Computed properties of TaIr2 (Cmmm)

The starting structure is a calculated one from the Open Quantum Materials Database.

Method
We optimised the atoms and lattice with plane-wave r2SCAN in VASP, keeping the symmetry. For comparison we relaxed it with PBEsol (VASP) and the machine-learned potential MACE-MPA-0.

Computing times, on virtual CPUs of a shared Intel Xeon server
Method | k-points | One run
r2SCAN (VASP) | 9×9×9 | not given
r2SCAN (GPAW) | 9×9×9 | 4.7 min on 8 CPUs
PBEsol (VASP) | 9×9×9 | not given
SCAN+rVV10 (VASP) | 9×9×9 | not given
MACE-MPA-0 | n/a | under 1 s on 1 CPU
One run is the wall time to compute the 6-atom cell from scratch, at fixed geometry with those k-points, plus any analysis of its bands, orbitals and charges, which differs between methods.

The density of states is a broadened average over interpolated bands, and can be 20% or more from the value at the Fermi level itself.

Properties
Formation energy (eV/atom): r2SCAN gives −0.722, PBEsol gives −0.662, MACE-MPA-0 gives −0.653
Volume per atom (Å³): r2SCAN gives 15.29, PBEsol gives 15.05, MACE-MPA-0 gives 15.40
Bulk modulus (GPa): PBEsol gives 333, MACE-MPA-0 gives 344
Density of states at E_F (states/eV per atom): r2SCAN gives 0.43, PBEsol gives 0.48
Shear modulus (GPa): PBEsol gives 161, MACE-MPA-0 gives 156
Debye temperature from elasticity (K): PBEsol gives 375, MACE-MPA-0 gives 370
Highest phonon at Γ (cm⁻¹): PBEsol gives 201, MACE-MPA-0 gives 180

It has no band gap in r2SCAN, and the states at the Fermi level are mainly Ir d and Ta d.

Stability
At 0 K, PBEsol finds no imaginary vibration at the zone centre.

Structure
data_TaIr2
_symmetry_space_group_name_H-M 'Cmmm'
_symmetry_Int_Tables_number 65
_cell_length_a 3.932
_cell_length_b 12.059
_cell_length_c 3.869
_cell_angle_alpha 90
_cell_angle_beta 90
_cell_angle_gamma 90
loop_
_atom_site_label
_atom_site_fract_x
_atom_site_fract_y
_atom_site_fract_z
Ta1 0 0.3434 0
Ir1 0 0 0
Ir2 0 0.5 0.5
Ir3 0 0.1658 0.5